Relaxed structures: Ag14GaSn

One point defect at a time was put into Ag14GaSn: Ag vacancy (site 2 of 7); Ag vacancy (site 4 of 7). The perfect cell has 32 atoms. Its lattice was held, and the atoms relaxed.

Ag14GaSn (Amm2), relaxed in r2SCAN+D3(BJ)-ATM:
{"group": "Amm2", "cell": {"a": 9.393, "b": 5.831, "c": 10.156}, "sites": [["Ag", "2a", 0, 0, 0.4974], ["Ag", "2a", 0, 0, 0.9984], ["Ag", "4c", 0.2453, 0, 0.8341], ["Ag", "4c", 0.2509, 0, 0.3318], ["Ag", "4d", 0, 0.2489, 0.2483], ["Ag", "4e", 0.5, 0.2484, 0.9198], ["Ag", "8f", 0.2474, 0.247, 0.0823], ["Ga", "2b", 0.5, 0, 0.1714], ["Sn", "2b", 0.5, 0, 0.6694]]}

A neutral Ag vacancy (site 2 of 7) in Ag14GaSn (Amm2), 32-atom cell, relaxed in r2SCAN:
{"group": "Pmm2", "cell": {"a": 5.861, "b": 9.435, "c": 10.205}, "sites": [["Ag", "1a", 0, 0, 0.0005], ["Ag", "1c", 0.5, 0, 0.0012], ["Ag", "1c", 0.5, 0, 0.5017], ["Ag", "2e", 0.2466, 0, 0.7482], ["Ag", "2e", 0.2491, 0, 0.2529], ["Ag", "2f", 0.2489, 0.5, 0.0809], ["Ag", "2f", 0.2515, 0.5, 0.5785], ["Ag", "2g", 0, 0.2448, 0.1668], ["Ag", "2g", 0, 0.2483, 0.6664], ["Ag", "2h", 0.5, 0.2446, 0.6653], ["Ag", "2h", 0.5, 0.2496, 0.1698], ["Ag", "4i", 0.2467, 0.2472, 0.9175], ["Ag", "4i", 0.2492, 0.2413, 0.42], ["Ga", "1b", 0, 0.5, 0.8309], ["Ga", "1d", 0.5, 0.5, 0.327], ["Sn", "1b", 0, 0.5, 0.3324], ["Sn", "1d", 0.5, 0.5, 0.8288]]}

A neutral Ag vacancy (site 2 of 7) in Ag14GaSn (Amm2), 32-atom cell, relaxed in PBEsol:
{"group": "Pmm2", "cell": {"a": 5.8, "b": 9.313, "c": 10.082}, "sites": [["Ag", "1a", 0, 0, 0.0001], ["Ag", "1c", 0.5, 0, 0.0009], ["Ag", "1c", 0.5, 0, 0.5009], ["Ag", "2e", 0.247, 0, 0.7482], ["Ag", "2e", 0.2493, 0, 0.2524], ["Ag", "2f", 0.2492, 0.5, 0.0813], ["Ag", "2f", 0.2513, 0.5, 0.5789], ["Ag", "2g", 0, 0.2455, 0.1667], ["Ag", "2g", 0, 0.2488, 0.6665], ["Ag", "2h", 0.5, 0.2453, 0.6653], ["Ag", "2h", 0.5, 0.2502, 0.1697], ["Ag", "4i", 0.247, 0.2477, 0.9173], ["Ag", "4i", 0.2489, 0.2421, 0.4197], ["Ga", "1b", 0, 0.5, 0.8312], ["Ga", "1d", 0.5, 0.5, 0.3292], ["Sn", "1b", 0, 0.5, 0.3321], ["Sn", "1d", 0.5, 0.5, 0.8293]]}

A neutral Ag vacancy (site 4 of 7) in Ag14GaSn (Amm2), 32-atom cell, relaxed in r2SCAN:
31
Lattice="0 -5.8605 0 9.4354 0 0 0 0 10.2048" pbc="T T T"
Ag 0.027 -2.93 0.002
Ag 4.717 -4.404 0.832
Ag 4.717 -1.457 0.832
Ag 2.369 -2.93 1.708
Ag 7.094 -2.93 1.714
Ag 2.314 0 1.678
Ag 7.115 0 1.701
Ag 0.002 -4.393 2.565
Ag 0.002 -1.468 2.565
Ga 4.746 -2.93 3.361
Sn 4.693 0 3.414
Ag 2.324 -4.382 4.28
Ag 7.097 -4.375 4.273
Ag 2.324 -1.479 4.28
Ag 7.097 -1.486 4.273
Ag 9.434 -2.93 5.121
Ag 0.01 0 5.136
Ag 4.681 -4.404 5.956
Ag 4.681 -1.457 5.956
Ag 2.306 -2.93 6.785
Ag 7.123 -2.93 6.805
Ag 7.075 0 6.825
Ag 0.023 -4.414 7.653
Ag 0.023 -1.446 7.653
Ga 4.687 0 8.433
Sn 4.7 -2.93 8.473
Ag 2.348 -4.436 9.314
Ag 2.348 -1.424 9.314
Ag 7.101 -4.414 9.374
Ag 7.101 -1.447 9.374
Ag 0.008 0 10.202

A neutral Ag vacancy (site 4 of 7) in Ag14GaSn (Amm2), 32-atom cell, relaxed in PBEsol:
31
Lattice="0 -5.7997 0 9.3131 0 0 0 0 10.0817" pbc="T T T"
Ag 0.026 -2.9 0.001
Ag 4.655 -4.359 0.823
Ag 4.655 -1.441 0.823
Ag 2.343 -2.9 1.687
Ag 6.994 -2.9 1.693
Ag 2.289 0 1.66
Ag 7.017 0 1.679
Ag 0.003 -4.347 2.534
Ag 0.003 -1.453 2.534
Ga 4.678 -2.9 3.335
Sn 4.637 0 3.368
Ag 2.302 -4.338 4.226
Ag 7.001 -4.332 4.219
Ag 2.302 -1.462 4.226
Ag 7.001 -1.468 4.219
Ag -0.001 -2.9 5.056
Ag 0.013 0 5.072
Ag 4.621 -4.359 5.887
Ag 4.621 -1.441 5.887
Ag 2.285 -2.9 6.707
Ag 7.025 -2.9 6.722
Ag 6.978 0 6.74
Ag 0.022 -4.367 7.56
Ag 0.022 -1.433 7.56
Ga 4.616 0 8.329
Sn 4.647 -2.9 8.38
Ag 2.321 -4.387 9.203
Ag 2.321 -1.413 9.203
Ag 7.006 -4.367 9.256
Ag 7.006 -1.433 9.256
Ag 0.007 0 10.078

A neutral Ag vacancy (site 4 of 7) in Ag14GaSn (Amm2), 32-atom cell, relaxed in r2SCAN+D3(BJ)-ATM:
31
Lattice="0 -5.8309 0 9.3931 0 0 0 0 10.1559" pbc="T T T"
Ag 0.028 -2.915 0
Ag 4.696 -4.381 0.83
Ag 4.696 -1.45 0.83
Ag 2.358 -2.915 1.699
Ag 7.061 -2.915 1.705
Ag 2.304 0 1.67
Ag 7.083 0 1.693
Ag 0.002 -4.37 2.552
Ag 0.002 -1.461 2.552
Ga 4.721 -2.915 3.35
Sn 4.673 0 3.396
Ag 2.316 -4.362 4.261
Ag 7.061 -4.353 4.252
Ag 2.316 -1.469 4.261
Ag 7.061 -1.478 4.252
Ag 9.391 -2.915 5.095
Ag 0.012 0 5.112
Ag 4.655 -4.384 5.931
Ag 4.655 -1.447 5.931
Ag 2.297 -2.915 6.753
Ag 7.09 -2.915 6.773
Ag 7.042 0 6.793
Ag 0.026 -4.394 7.615
Ag 0.026 -1.437 7.615
Sn 4.682 -2.915 8.434
Ga 4.663 0 8.395
Ag 2.341 -4.415 9.264
Ag 7.069 -4.391 9.327
Ag 2.341 -1.416 9.264
Ag 7.069 -1.44 9.327
Ag 0.009 0 10.153
